Relaxed structures: MgHfB4

The amount of Ti in MgHfB4 was varied, by putting it in place of one Hf atom in cells of 48 and 24 atoms. In each cell the atoms and the lattice relaxed.

Ti substituting for Hf in MgHfB4 (Pmmm), 12.5% Ti, relaxed in r2SCAN (VASP):
{"group": "Fmmm", "cell": {"a": 10.718, "b": 12.445, "c": 13.836}, "sites": [["B", "16n", 0.1658, 0, 0.1234], ["B", "16n", 0.1675, 0, 0.3754], ["B", "32p", 0.0834, 0.1239, 0.1238], ["B", "32p", 0.0839, 0.1251, 0.3752], ["B", "32p", 0.1671, 0.2497, 0.1245], ["Hf", "4b", 0, 0, 0.5], ["Hf", "8c", 0, 0.25, 0.25], ["Hf", "8h", 0, 0.2489, 0], ["Hf", "8i", 0, 0, 0.2497], ["Mg", "16k", 0.25, 0.125, 0.25], ["Mg", "16o", 0.249, 0.1244, 0], ["Ti", "4a", 0, 0, 0]]}

Ti substituting for Hf in MgHfB4 (Pmmm), 12.5% Ti, relaxed in PBEsol (VASP):
{"group": "Fmmm", "cell": {"a": 10.692, "b": 12.418, "c": 13.753}, "sites": [["B", "16n", 0.1657, 0, 0.1232], ["B", "16n", 0.1674, 0, 0.3754], ["B", "32p", 0.0831, 0.1239, 0.1236], ["B", "32p", 0.0837, 0.1251, 0.3752], ["B", "32p", 0.167, 0.2497, 0.1245], ["Hf", "4b", 0, 0, 0.5], ["Hf", "8c", 0, 0.25, 0.25], ["Hf", "8h", 0, 0.249, 0], ["Hf", "8i", 0, 0, 0.2495], ["Mg", "16k", 0.25, 0.1249, 0.25], ["Mg", "16o", 0.249, 0.1244, 0], ["Ti", "4a", 0, 0, 0]]}

Ti substituting for Hf in MgHfB4 (Pmmm), 25% Ti, relaxed in r2SCAN (VASP):
{"group": "Fmmm", "cell": {"a": 6.888, "b": 10.7, "c": 12.41}, "sites": [["B", "16k", 0.25, 0.167, 0.25], ["B", "16o", 0.2484, 0.1662, 0], ["B", "32p", 0.2478, 0.0834, 0.124], ["Hf", "4b", 0, 0, 0.5], ["Hf", "8i", 0, 0, 0.2495], ["Mg", "16m", 0, 0.2493, 0.1245], ["Ti", "4a", 0, 0, 0]]}

Ti substituting for Hf in MgHfB4 (Pmmm), 25% Ti, relaxed in PBEsol (VASP):
{"group": "Fmmm", "cell": {"a": 6.843, "b": 10.675, "c": 12.383}, "sites": [["B", "16k", 0.25, 0.167, 0.25], ["B", "16o", 0.248, 0.1662, 0], ["B", "32p", 0.2473, 0.0832, 0.1239], ["Hf", "4b", 0, 0, 0.5], ["Hf", "8i", 0, 0, 0.2497], ["Mg", "16m", 0, 0.2494, 0.1244], ["Ti", "4a", 0, 0, 0]]}
